Crystal record: Cu3PO4F3 (R3)

Cu3PO4F3 was modelled from Sn3PO4F3 (R3) by replacing Sn by Cu.

GPAW relaxed the cell in PBE, with GPAW's PBE PAW data sets, plane waves to 800 eV, Gaussian smearing of 0.1 eV. A copy was also relaxed with the machine-learned potential MACE-MPA-0.

Computing times, on virtual CPUs of a shared server
Method | k-points | One run
PBE (GPAW) | 8×8×8 | 4.2 min on 8 CPUs
MACE-MPA-0 | n/a | 1.1 s on 1 CPU
One run is the wall time to compute the 11-atom cell from scratch, at fixed geometry with those k-points, plus any analysis of its bands, orbitals and charges, which differs between methods.

An atom moved by 0.8 Å as the cell relaxed, so its bonds may not be those that it was built with. The density of states is a broadened average over interpolated bands, and can be 20% or more from the value at the Fermi level itself. The formation energy's elemental references include orthorhombic P.

Trigonal, R3 (No. 146, hexagonal axes), with a = 11.237 Å, c = 4.559 Å
O 3a (0, 0, 0.380), 9b (0.5570, 0.1869, 0.251)
F 9b (0.2048, 0.2861, 0.307)
P 3a (0, 0, 0.023)
Cu 9b (0.1855, 0.1503, 0.574)

Property | Method and value
Formation energy (eV/atom) | PBE gives −1.318
Volume per atom (Å³) | PBE gives 15.11, MACE-MPA-0 gives 15.43
Bulk modulus (GPa) | MACE-MPA-0 gives 31
Density of states within 0.4 eV of E_F (states/eV per atom) | PBE gives 0.51

It has no band gap in PBE, and the states at the Fermi level are mainly Cu d. Local-orbital vdW-DF-cx in the program SIESTA disagrees on the volume per atom, giving 13.97 Å³.

At 0 K, MACE-MPA-0 finds no imaginary vibration at the zone centre.